ZnY2ScC (P4/mmm)

This crystal was derived from MgY2ScC (P4/mmm) by replacing Mg by Zn.

We optimised the atoms and lattice with plane-wave r2SCAN in our DFT code, keeping the symmetry. For comparison we relaxed it with the hybrid HSE06 (our DFT code), PBEsol (our DFT code) and the machine-learned potential PET-MAD-S 1.6.

Computing times, on virtual CPUs of a shared AMD EPYC server
Method | k-points | One run
r2SCAN (our DFT code) | 8×8×9 | 48 s on 1 CPU
r2SCAN (GPAW) | 8×8×9 | not given
PBEsol (our DFT code) | 8×8×9 | 30 s on 1 CPU
r2SCAN+SOC (our DFT code) | 8×8×9 | 89 s on 1 CPU
OFR2 (VASP) | 8×8×9 | not given
HSE06 (our DFT code) | 7×7×7 | 43 s on 4 CPUs
PET-MAD-S 1.6 | n/a | under 1 s on 1 CPU
One run is the wall time to compute the 5-atom cell from scratch, at fixed geometry with those k-points, plus any analysis of its bands, orbitals and charges, which differs between methods.

A machine-learned potential finds that this structure, once disturbed, distorts and gains at least 27 meV per atom. The formation energy's elemental references include diamond-cubic C. HSE06 tends to make a metal's bands too wide and its moments too large, so a GGA is often nearer to measurement. The density of states is a broadened average over interpolated bands, and can be 20% or more from the value at the Fermi level itself.

The crystal is tetragonal, P4/mmm (No. 123), with a = 4.936 Å, c = 4.415 Å. Its sites are C 1b (0, 0, 1/2); Zn 1c (1/2, 1/2, 0); Sc 1a (0, 0, 0); Y 2e (0, 1/2, 1/2).

At 0 K, PBEsol finds no imaginary vibration at the zone centre, though PET-MAD-S 1.6 finds it unstable, with imaginary vibration in a supercell of 80 atoms (down to 69i cm⁻¹).

Property | r2SCAN | HSE06 | PBEsol | PET-MAD-S 1.6
Formation energy (eV/atom) | −0.458 | −0.444 | −0.347 | −0.450
Volume per atom (Å³) | 21.51 | 21.63 | 20.83 | 21.50
Bulk modulus (GPa) | n/a | 83 | 84 | 81
Density of states at E_F (states/eV per atom) | 0.78 | 0.54 | 0.81 | n/a
Shear modulus (GPa) | n/a | 65 | 59 | 54
Debye temperature from elasticity (K) | n/a | 442 | 421 | 403
Highest phonon at Γ (cm⁻¹) | n/a | 472 | 454 | 478

It has no band gap in r2SCAN. It has none in HSE06 either.